Nb2Ni3 (I4/mmm)

Nb2Ni3 was modelled from V2Ru3 (I4/mmm) by replacing V by Nb, then replacing Ru by Ni.

How was it computed?
We optimised the atoms and lattice with plane-wave r2SCAN in VASP, keeping the symmetry. We then ran RPA@r2SCAN (VASP) on the result. For comparison we relaxed it with the machine-learned potential PET-OMat-S.

Computing times, on virtual CPUs of a shared AMD EPYC server
Method | k-points | One run
r2SCAN (VASP) | 11×11×11 | 3.2 min on 4 CPUs
RPA@r2SCAN (VASP) | n/a | 1.8 h on 16 CPUs
PET-OMat-S | n/a | under 1 s on 1 CPU
One run is the wall time to compute the 5-atom cell from scratch, at fixed geometry with those k-points, plus any analysis of its bands, orbitals and charges, which differs between methods. The RPA's time for a cell covers about twenty starts of its program, on the primitive cell and several k-meshes, which count as one run.

A machine-learned potential finds that this structure, once disturbed, distorts and gains at least 12 meV per atom. The properties listed below are for a state with no moment on Ni. The RPA's numerical error is about 5 meV per atom in a crystal with a clear gap and 15 in one without, or at times three times that, so it doesn't resolve smaller differences. Its formation energies count from magnetic elements whose own energies can be 0.1 to 0.2 eV per atom off. The density of states is a broadened average over interpolated bands, and can be 20% or more from the value at the Fermi level itself.

What does the calculation predict?
Method | Formation energy (eV/atom) | Volume per atom (Å³) | Density of states at E_F (states/eV per atom)
r2SCAN | −0.120 | 13.53 | 1.17
RPA@r2SCAN | −0.126 | n/a | n/a
PET-OMat-S | −0.138 | 13.88 | n/a

It has no band gap in r2SCAN, and the states at the Fermi level are mainly Ni d and Nb d.

What is known of its stability?
At 0 K, PET-OMat-S finds it unstable against strain.

Where are the atoms?
The crystal is tetragonal (I4/mmm). Its primitive cell in fractional coordinates:
a, b, c = 3.143, 3.143, 7.201 Å; α, β, γ = 102.6°, 77.4°, 90°
Nb 0.3918 0.6082 0.2165
Nb 0.6082 0.3918 0.7835
Ni 0 0 0
Ni 0.2035 0.7965 0.593
Ni 0.7965 0.2035 0.407